Relaxed structures: MoCoNi2Si5

Films of MoCoNi2Si5 with (100) faces were cut to different thicknesses. Each has the bulk's composition, and bare surfaces. Indices refer to the conventional cell of the ordered crystal (Imm2). On the tetragonal axes of the simpler crystal in which Co and Ni aren't told apart, (100) is of the type {100}. The in-plane lattice was held at the bulk's, and all atoms relaxed.

The (100) surface of MoCoNi2Si5 (Imm2), 3.8 Å film, relaxed in r2SCAN:
18
Lattice="3.7899 0 0 0 16.6593 0 0 0 14.8946" pbc="T T F"
Si 0 12.984 6.102
Ni 1.895 14.188 6.15
Si 0 9.214 6.209
Co 1.895 7.928 6.32
Mo 0 15.662 6.466
Si 0 6.581 6.605
Si 0 1.492 7.082
Si 0 4.109 7.171
Ni 0 11.138 7.39
Ni 1.895 2.809 7.504
Si 1.895 12.439 7.723
Si 1.895 9.822 7.813
Si 1.895 14.911 8.29
Mo 1.895 7.332 8.429
Co 0 16.258 8.575
Si 1.895 0.884 8.685
Ni 0 5.859 8.745
Si 1.895 4.655 8.793

The (100) surface of MoCoNi2Si5 (Imm2), 3.8 Å film, relaxed in PBEsol:
18
Lattice="3.7888 0 0 0 16.6125 0 0 0 14.8946" pbc="T T F"
Si 0 12.949 6.12
Ni 1.894 14.144 6.149
Si 0 9.192 6.212
Co 1.894 7.913 6.314
Mo 0 15.607 6.481
Si 0 6.57 6.607
Si 0 1.485 7.054
Si 0 4.096 7.14
Ni 0 11.106 7.413
Ni 1.894 2.8 7.481
Si 1.894 9.791 7.84
Si 1.894 12.403 7.755
Si 1.894 14.876 8.287
Mo 1.894 7.301 8.414
Co 0 16.219 8.58
Si 1.894 0.886 8.682
Ni 0 5.838 8.745
Si 1.894 4.643 8.775

The (100) surface of MoCoNi2Si5 (Imm2), 5.7 Å film, relaxed in r2SCAN:
27
Lattice="3.7899 0 0 0 16.6593 0 0 0 16.7892" pbc="T T F"
Si 0 1.331 6.418
Mo 0 15.41 6.441
Si 0 4.184 6.457
Si 0 6.836 6.46
Co 1.895 8.324 6.549
Si 0 9.651 6.538
Ni 1.895 2.791 6.616
Si 0 12.61 6.599
Ni 1.895 13.907 6.642
Si 1.895 1.361 8.395
Si 1.895 4.205 8.395
Ni 0 5.492 8.395
Mo 1.895 6.964 8.395
Si 1.895 9.686 8.395
Ni 0 11.083 8.395
Si 1.895 12.416 8.395
Si 1.895 15.32 8.395
Co 0 16.616 8.395
Ni 1.895 13.907 10.147
Ni 1.895 2.791 10.174
Co 1.895 8.324 10.241
Si 0 12.61 10.19
Si 0 4.184 10.333
Si 0 6.836 10.329
Si 0 9.651 10.251
Mo 0 15.41 10.348
Si 0 1.331 10.371

The (100) surface of MoCoNi2Si5 (Imm2), 5.7 Å film, relaxed in PBEsol:
27
Lattice="3.7888 0 0 0 16.6125 0 0 0 16.7892" pbc="T T F"
Si 0 1.329 6.397
Si 0 4.153 6.449
Si 0 6.828 6.476
Co 1.894 8.292 6.549
Si 0 9.609 6.541
Mo 0 15.377 6.459
Ni 1.894 2.779 6.606
Si 0 12.597 6.604
Ni 1.894 13.876 6.643
Si 1.894 1.368 8.395
Si 1.894 4.188 8.395
Ni 0 5.46 8.395
Mo 1.894 6.93 8.395
Si 1.894 9.649 8.395
Ni 0 11.049 8.395
Si 1.894 12.382 8.395
Si 1.894 15.283 8.395
Co 0 16.586 8.395
Ni 1.894 13.876 10.146
Ni 1.894 2.779 10.183
Co 1.894 8.292 10.24
Si 0 9.609 10.249
Si 0 12.597 10.185
Si 0 4.153 10.34
Si 0 6.828 10.313
Mo 0 15.377 10.331
Si 0 1.329 10.393

The (100) surface of MoCoNi2Si5 (Imm2), 7.6 Å film, relaxed in r2SCAN:
36
Lattice="3.7899 0 0 0 16.6593 0 0 0 18.6839" pbc="T T F"
Si 0 1.307 6.395
Si 0 4.263 6.442
Ni 1.895 2.836 6.506
Si 0 6.876 6.456
Co 1.895 8.384 6.539
Mo 0 15.294 6.462
Si 0 9.853 6.56
Si 0 12.431 6.599
Ni 1.895 13.796 6.65
Si 1.895 1.369 8.242
Si 1.895 4.218 8.298
Mo 1.895 7.016 8.343
Si 1.895 15.274 8.337
Si 1.895 9.706 8.427
Si 1.895 12.385 8.442
Co 0 16.637 8.376
Ni 0 5.538 8.453
Ni 0 11.081 8.599
Ni 1.895 2.752 10.085
Si 0 4.056 10.242
Ni 1.895 13.867 10.231
Si 0 1.377 10.257
Si 0 6.944 10.347
Co 1.895 8.308 10.308
Mo 0 15.345 10.341
Si 0 9.699 10.442
Si 0 12.547 10.386
Ni 0 5.466 12.034
Co 0 0.055 12.145
Si 1.895 1.523 12.124
Si 1.895 4.101 12.085
Mo 1.895 6.964 12.222
Ni 0 11.166 12.178
Si 1.895 12.593 12.242
Si 1.895 15.205 12.228
Si 1.895 9.636 12.289

The (100) surface of MoCoNi2Si5 (Imm2), 7.6 Å film, relaxed in PBEsol:
36
Lattice="3.7888 0 0 0 16.6125 0 0 0 18.6839" pbc="T T F"
Si 0 1.3 6.382
Si 0 4.232 6.443
Ni 1.894 2.821 6.515
Si 0 6.883 6.476
Co 1.894 8.358 6.541
Si 0 9.811 6.548
Mo 0 15.26 6.476
Si 0 12.414 6.589
Ni 1.894 13.763 6.646
Si 1.894 1.367 8.253
Si 1.894 4.21 8.305
Mo 1.894 6.989 8.35
Si 1.894 15.231 8.341
Si 1.894 9.67 8.424
Si 1.894 12.35 8.434
Co 0 16.593 8.374
Ni 0 5.519 8.456
Ni 0 11.048 8.584
Ni 1.894 2.742 10.1
Si 0 4.044 10.25
Ni 1.894 13.825 10.228
Si 0 1.364 10.26
Si 0 6.924 10.343
Co 1.894 8.287 10.31
Mo 0 15.295 10.334
Si 0 9.673 10.431
Si 0 12.516 10.378
Ni 0 5.457 12.038
Co 0 0.052 12.143
Si 1.894 1.505 12.135
Si 1.894 4.108 12.095
Mo 1.894 6.954 12.208
Ni 0 11.128 12.169
Si 1.894 12.538 12.241
Si 1.894 15.189 12.208
Si 1.894 9.607 12.302
